Relaxed structures: Pt2Ni3

The outermost plane of Pt on both faces of a (100) film of Pt2Ni3 was replaced by Mn, Pd or Au. The film has 10 atoms in its cell. They relaxed, at the in-plane lattice that an earlier step gave it.

A (100) film of Pt2Ni3, about 8 Å thick ({211} on the underlying cubic axes), spin-polarized, relaxed in PBE (Quantum ESPRESSO):
10
Lattice="6.4547 0 0 0 2.6915 0 0 0 19.6827" pbc="T T F"
Pt 3.163 1.346 6.599
Ni 1.052 0 7.264
Ni 5.407 1.346 7.918
Ni 3.277 0 8.764
Pt 1.145 1.346 9.467
Pt 5.355 0 10.216
Ni 3.222 1.346 10.919
Ni 1.093 0 11.765
Ni 5.447 1.346 12.419
Pt 3.337 0 13.083

A (100) film of Pt2Ni3, about 8 Å thick ({211} on the underlying cubic axes), with Mn for the outermost Pt, spin-polarized, relaxed in PBE (Quantum ESPRESSO):
10
Lattice="6.4547 0 0 0 2.6915 0 0 0 19.4757" pbc="T T F"
Mn 3.013 1.346 6.553
Ni 0.978 0 7.214
Ni 5.313 1.346 7.804
Ni 3.266 0 8.566
Pt 1.176 1.346 9.396
Pt 5.323 0 10.079
Ni 3.234 1.346 10.909
Ni 1.186 0 11.672
Ni 5.521 1.346 12.262
Mn 3.486 0 12.923

A (100) film of Pt2Ni3, about 8 Å thick ({211} on the underlying cubic axes), with Pd for the outermost Pt, spin-polarized, relaxed in PBE (Quantum ESPRESSO):
10
Lattice="6.4547 0 0 0 2.6915 0 0 0 19.4757" pbc="T T F"
Pd 3.085 1.346 6.483
Ni 0.942 0 7.168
Ni 5.359 1.346 7.857
Ni 3.28 0 8.661
Pt 1.153 1.346 9.333
Pt 5.347 0 10.143
Ni 3.22 1.346 10.815
Ni 1.14 0 11.618
Ni 5.558 1.346 12.308
Pd 3.415 0 12.992

A (100) film of Pt2Ni3, about 8 Å thick ({211} on the underlying cubic axes), with Au for the outermost Pt, spin-polarized, relaxed in PBE (Quantum ESPRESSO):
10
Lattice="6.4547 0 0 0 2.6915 0 0 0 19.4757" pbc="T T F"
Au 3.119 1.346 6.364
Ni 0.923 0 7.171
Ni 5.375 1.346 7.859
Ni 3.289 0 8.645
Pt 1.158 1.346 9.338
Pt 5.341 0 10.138
Ni 3.21 1.346 10.831
Ni 1.125 0 11.616
Ni 5.577 1.346 12.305
Au 3.38 0 13.111
